Relaxed structures: LaCN2F

Films of LaCN2F with (110) faces were cut to different thicknesses. Each has the bulk's composition, and bare surfaces. Indices refer to the conventional cell of the ordered crystal (P21/m). The in-plane lattice was held at the bulk's, and all atoms relaxed.

LaCN2F (P21/m), relaxed in HSE06:
{"group": "P2_1/m", "cell": {"a": 5.414, "b": 3.968, "c": 6.474, "beta": 103.83}, "sites": [["C", "2e", 0.3362, 0.75, 0.8168], ["F", "2e", 0.1575, 0.25, 0.5237], ["La", "2e", 0.1839, 0.75, 0.296], ["N", "2e", 0.151, 0.75, 0.8944], ["N", "2e", 0.4878, 0.25, 0.271]]}

LaCN2F (P21/m), relaxed in r2SCAN+rVV10:
{"group": "P2_1/m", "cell": {"a": 5.363, "b": 3.976, "c": 6.452, "beta": 105.21}, "sites": [["C", "2e", 0.339, 0.75, 0.8181], ["F", "2e", 0.1628, 0.25, 0.5286], ["La", "2e", 0.1846, 0.75, 0.2984], ["N", "2e", 0.153, 0.75, 0.8955], ["N", "2e", 0.486, 0.25, 0.2718]]}

The (110) surface of LaCN2F (P21/m), 6.3 Å film, relaxed in HSE06:
20
Lattice="6.4762 0.0527 0 -1.3469 6.5753 0 0 0 18.725" pbc="T T F"
F 1.589 4.27 6.425
C -0.091 1.804 6.902
N 5.359 2.494 6.852
N 0.984 1.183 6.979
La 2.996 2.667 7.518
La -0.006 5.409 7.705
N 4.029 5.068 7.962
C 3.166 5.905 8.156
N 3.61 0.132 8.384
F 0.89 3.581 8.9
F 2.833 2.375 9.825
N 0.113 5.824 10.341
C 0.558 0.051 10.569
N 6.171 0.941 10.763
La 3.729 0.547 11.02
La 0.728 3.288 11.207
N 2.74 4.773 11.746
C 3.814 4.151 11.822
N 4.841 3.515 11.873
F 2.134 1.686 12.3

The (110) surface of LaCN2F (P21/m), 6.3 Å film, relaxed in PBEsol:
20
Lattice="6.4129 0.0013 0 -1.3853 6.5169 0 0 0 18.725" pbc="T T F"
F 1.56 4.235 6.413
N 0.908 1.167 7.019
C -0.114 1.879 6.975
N 5.326 2.627 6.96
La 2.933 2.655 7.552
La -0.078 5.305 7.698
N 3.917 4.997 8.045
C 3.06 5.865 8.193
N 3.547 0.18 8.374
F 0.929 3.566 8.877
F 2.712 2.298 9.848
N 0.094 5.684 10.351
C -0.805 6.516 10.532
N 6.136 0.868 10.68
La 3.719 0.559 11.027
La 0.708 3.209 11.173
C 3.755 3.985 11.75
N 2.733 4.697 11.706
N 4.728 3.238 11.765
F 2.08 1.63 12.312

The (110) surface of LaCN2F (P21/m), 6.3 Å film, relaxed in r2SCAN:
20
Lattice="6.4754 0.0202 0 -1.3797 6.5669 0 0 0 18.725" pbc="T T F"
F 1.581 4.275 6.39
N 0.911 1.197 7.021
C -0.107 1.904 6.984
N 5.401 2.669 6.974
La 2.972 2.692 7.542
La -0.075 5.356 7.684
N 3.961 5.059 8.032
C 3.106 5.923 8.177
N 3.591 0.181 8.354
F 0.98 3.635 8.876
F 2.713 2.288 9.849
N 0.102 5.742 10.371
C -0.792 6.568 10.548
N 6.208 0.885 10.692
La 3.768 0.567 11.041
La 0.722 3.231 11.183
C 3.801 4.019 11.741
N 2.783 4.726 11.704
N 4.768 3.274 11.751
F 2.112 1.649 12.335

The (110) surface of LaCN2F (P21/m), 6.3 Å film, relaxed in r2SCAN+rVV10:
20
Lattice="6.4519 -0.0055 0 -1.4005 6.5277 0 0 0 18.725" pbc="T T F"
F 1.574 4.251 6.384
N 0.883 1.19 7.031
C -0.118 1.918 7.002
N 5.385 2.684 6.999
La 2.949 2.673 7.553
La -0.1 5.309 7.682
N 3.921 5.014 8.076
C 3.068 5.883 8.197
N 3.574 0.185 8.351
F 0.992 3.622 8.87
F 2.665 2.247 9.855
N 0.083 5.684 10.374
C -0.812 6.514 10.528
N 6.188 0.85 10.649
La 3.757 0.559 11.043
La 0.707 3.196 11.172
N 4.724 3.18 11.726
C 3.775 3.951 11.723
N 2.774 4.679 11.694
F 2.083 1.618 12.341

The (110) surface of LaCN2F (P21/m), 9.4 Å film, relaxed in HSE06:
30
Lattice="6.4762 0.0527 0 -1.3469 6.5753 0 0 0 21.8657" pbc="T T F"
F 1.828 4.287 6.479
N 1.17 1.358 7.002
C 0.243 2.085 7.321
La 0.204 5.5 7.641
N 5.832 2.915 7.687
N 4.203 5.368 7.771
La 3.271 2.878 7.89
C 3.356 6.171 8.089
N 3.79 0.353 8.433
F 1.668 4.191 9.079
F 1.877 1.764 9.671
N -0.257 5.604 10.181
N 4.218 3.016 10.604
C -1.087 6.332 10.705
La 0.288 3.113 10.828
La 3.416 0.427 11.038
C 3.444 3.783 11.16
N 5.963 0.576 11.262
N 2.614 4.511 11.684
F 1.827 1.776 12.195
F 0.689 5.924 12.787
N -0.086 3.187 13.432
C 5.477 3.997 13.776
La 0.433 0.662 13.976
N 4.63 4.8 14.094
N 4.348 0.677 14.179
La 2.153 4.616 14.224
C 3.461 1.455 14.545
N 2.534 2.182 14.863
F 0.529 5.828 15.386

The (110) surface of LaCN2F (P21/m), 9.4 Å film, relaxed in PBEsol:
30
Lattice="6.4129 0.0013 0 -1.3853 6.5169 0 0 0 21.8657" pbc="T T F"
F 1.838 4.229 6.527
N 1.211 1.36 7.049
C 0.303 2.085 7.447
La 0.251 5.463 7.674
N 4.199 5.302 7.785
N -0.562 2.864 7.898
La 3.283 2.852 7.966
C 3.348 6.114 8.114
N 3.812 0.359 8.461
F 1.726 4.196 9.135
F 1.868 1.727 9.675
N -0.267 5.544 10.152
N 4.157 2.963 10.625
C -1.117 6.264 10.674
La 0.263 3.079 10.784
La 3.377 0.394 11.082
N 5.897 0.512 11.241
C 3.372 3.726 11.192
N 2.522 4.447 11.714
F 1.772 1.746 12.19
F 0.529 5.794 12.731
N -0.172 3.115 13.404
C 5.32 3.878 13.752
La 0.357 0.621 13.9
N 4.202 0.61 13.968
N 4.469 4.69 14.08
La 2.004 4.528 14.191
C 3.338 1.389 14.418
N 2.429 2.114 14.817
F 0.417 5.762 15.338

The (110) surface of LaCN2F (P21/m), 9.4 Å film, relaxed in r2SCAN:
30
Lattice="6.4754 0.0202 0 -1.3797 6.5669 0 0 0 21.8657" pbc="T T F"
F 1.849 4.274 6.495
N 1.193 1.384 7.024
C 0.289 2.104 7.421
La 0.242 5.519 7.648
N 4.229 5.364 7.76
N -0.57 2.881 7.869
La 3.308 2.888 7.933
C 3.38 6.173 8.082
N 3.843 0.364 8.425
F 1.731 4.231 9.112
F 1.9 1.755 9.669
N -0.262 5.6 10.154
N 4.202 3.006 10.634
C -1.111 6.316 10.672
La 0.27 3.109 10.786
La 3.416 0.405 11.08
N 5.959 0.527 11.232
C 3.418 3.765 11.194
N 2.568 4.48 11.711
F 1.786 1.758 12.197
F 0.576 5.849 12.754
N -0.157 3.149 13.441
C 5.402 3.927 13.784
La 0.378 0.625 13.933
N 4.256 0.633 13.997
N 4.553 4.736 14.106
La 2.064 4.562 14.218
C 3.397 1.409 14.444
N 2.493 2.13 14.842
F 0.457 5.806 15.371

The (110) surface of LaCN2F (P21/m), 9.4 Å film, relaxed in r2SCAN+rVV10:
30
Lattice="6.4519 -0.0055 0 -1.4005 6.5277 0 0 0 21.8657" pbc="T T F"
F 1.849 4.258 6.508
N 1.197 1.392 7.029
C 0.298 2.108 7.444
La 0.246 5.5 7.657
N 4.214 5.337 7.777
N -0.555 2.881 7.911
La 3.302 2.876 7.953
C 3.364 6.145 8.096
N 3.843 0.372 8.434
F 1.737 4.225 9.131
F 1.885 1.736 9.668
N -0.276 5.564 10.148
N 4.178 2.976 10.64
C -1.131 6.273 10.664
La 0.261 3.089 10.78
La 3.398 0.386 11.086
N 5.933 0.494 11.226
C 3.39 3.729 11.201
N 2.534 4.438 11.717
F 1.774 1.739 12.198
F 0.521 5.778 12.735
N -0.184 3.103 13.432
C 5.346 3.853 13.77
La 0.357 0.599 13.912
N 4.214 0.594 13.955
N 4.496 4.66 14.089
La 2.012 4.503 14.208
C 3.361 1.367 14.422
N 2.461 2.082 14.837
F 0.409 5.745 15.358

The (110) surface of LaCN2F (P21/m), 12.6 Å film, relaxed in PBEsol:
40
Lattice="6.4129 0.0013 0 -1.3853 6.5169 0 0 0 25.0064" pbc="T T F"
F 1.84 4.235 6.554
N 1.21 1.366 7.037
C 0.313 2.088 7.46
La 0.264 5.481 7.691
N 4.214 5.306 7.795
N -0.54 2.865 7.941
La 3.294 2.855 7.991
C 3.357 6.117 8.112
N 3.815 0.358 8.45
F 1.749 4.209 9.17
F 1.853 1.689 9.66
N -0.256 5.526 10.178
N 4.119 2.941 10.582
La 0.227 3.05 10.721
C -1.125 6.245 10.675
La 3.346 0.367 11.093
N 5.872 0.495 11.209
C 3.388 3.717 11.208
N 2.598 4.455 11.794
F 1.744 1.775 12.199
F 0.51 5.826 12.807
N -0.344 3.146 13.212
N 4.18 0.589 13.797
C 5.279 3.885 13.799
La 0.294 0.716 13.914
C 3.38 1.356 14.331
La 2.028 4.551 14.285
N 4.549 4.661 14.424
N 2.511 2.075 14.829
F 0.402 5.912 15.346
F 0.506 3.391 15.836
N 6.237 0.727 16.557
C 5.31 1.485 16.894
La 5.373 4.747 17.016
N 2.794 4.736 17.065
N 4.454 2.296 17.212
La 1.991 2.12 17.315
C 1.942 5.512 17.547
N 1.044 6.234 17.97
F 0.414 3.365 18.452

The (110) surface of LaCN2F (P21/m), 12.6 Å film, relaxed in r2SCAN:
40
Lattice="6.4754 0.0202 0 -1.3797 6.5669 0 0 0 25.0064" pbc="T T F"
F 1.848 4.288 6.511
N 1.19 1.397 6.994
C 0.297 2.115 7.417
La 0.253 5.544 7.651
N 4.241 5.376 7.755
N -0.552 2.887 7.895
La 3.316 2.896 7.947
C 3.386 6.181 8.068
N 3.842 0.367 8.403
F 1.751 4.249 9.138
F 1.871 1.713 9.636
N -0.26 5.583 10.168
N 4.152 2.986 10.567
La 0.222 3.078 10.704
C -1.128 6.297 10.662
La 3.376 0.377 11.077
N 5.928 0.512 11.191
C 3.427 3.757 11.195
N 2.645 4.49 11.784
F 1.751 1.788 12.188
F 0.548 5.882 12.818
N -0.346 3.18 13.222
N 4.226 0.612 13.816
C 5.348 3.933 13.812
La 0.303 0.726 13.929
C 3.427 1.373 14.344
La 2.076 4.592 14.302
N 4.623 4.704 14.439
N 2.559 2.087 14.838
F 0.428 5.957 15.371
F 0.548 3.421 15.868
N 6.312 0.756 16.603
C 5.388 1.509 16.938
N 2.851 4.783 17.111
La 5.458 4.795 17.059
N 4.533 2.314 17.252
La 2.046 2.126 17.355
C 2.002 5.555 17.59
N 1.109 6.273 18.012
F 0.451 3.382 18.495
